Relaxed structures: Au5Sb

One point defect at a time was put into Au5Sb: Sb vacancy; Au vacancy (next to 9 Au and 3 Sb); Sb-on-Au antisite (next to 9 Au and 3 Sb). The perfect cell has 24 atoms. Its lattice was held, and the atoms relaxed.

A neutral Au vacancy (next to 9 Au and 3 Sb) in Au5Sb (R32), 24-atom cell, relaxed in PBEsol (VASP):
{"group": "R3", "cell": {"a": 10.367, "c": 14.023}, "sites": [["Au", "3a", 0, 0, 0.3258], ["Au", "9b", 0.0011, 0.1626, 0.8343], ["Au", "9b", 0.0056, 0.5108, 0.3314], ["Au", "9b", 0.0145, 0.6772, 0.8361], ["Au", "9b", 0.0257, 0.1709, 0.4938], ["Au", "9b", 0.158, 0.4885, 0.8364], ["Au", "9b", 0.167, 0.3369, 0.0088], ["Sb", "3a", 0, 0, 0.0054], ["Sb", "9b", 0.1692, 0.3596, 0.325]]}

A neutral Sb-on-Au antisite (next to 9 Au and 3 Sb) in Au5Sb (R32), 24-atom cell, relaxed in PBEsol (VASP):
{"group": "R3", "cell": {"a": 10.367, "c": 14.023}, "sites": [["Au", "3a", 0, 0, 0.3355], ["Au", "9b", 0.0004, 0.1584, 0.1609], ["Au", "9b", 0.0021, 0.503, 0.329], ["Au", "9b", 0.0023, 0.5001, 0.67], ["Au", "9b", 0.0072, 0.6562, 0.4994], ["Au", "9b", 0.1374, 0.4662, 0.4986], ["Au", "9b", 0.1716, 0.0287, 0.5076], ["Sb", "3a", 0, 0, 0.6877], ["Sb", "3a", 0, 0, 0.9798], ["Sb", "9b", 0.0231, 0.5152, 0.0001]]}
